Relaxed structures: SiTe

In SiTe, a fraction x of the Si atoms was replaced by Ge. Every composition used one cell of 12 atoms with 6 of these sites, and the atoms and the lattice relaxed.

SiTe (C2), relaxed in rVV10 (our DFT code):
{"group": "C2", "cell": {"a": 8.826, "b": 4.133, "c": 7.294, "beta": 110.23}, "sites": [["Si", "4c", 0.1807, 0.9403, 0.4992], ["Te", "4c", 0.0843, 0.0021, 0.7933]]}

GeTe (C2/m), relaxed in rVV10 (our DFT code) (doubtful: a reported test of magnetic order or of stability may not show what is said of it):
{"group": "C2/m", "cell": {"a": 10.122, "b": 4.269, "c": 6.651, "beta": 115.67}, "sites": [["Ge", "4i", 0.1781, 0, 0.5], ["Te", "4i", 0.0935, 0, 0.8345]]}

GeTe (C2/m), relaxed in r2SCAN+D3(BJ) (VASP):
{"group": "C2/m", "cell": {"a": 9.75, "b": 4.221, "c": 6.655, "beta": 114.1}, "sites": [["Ge", "4i", 0.1795, 0, 0.5007], ["Te", "4i", 0.0877, 0, 0.8208]]}
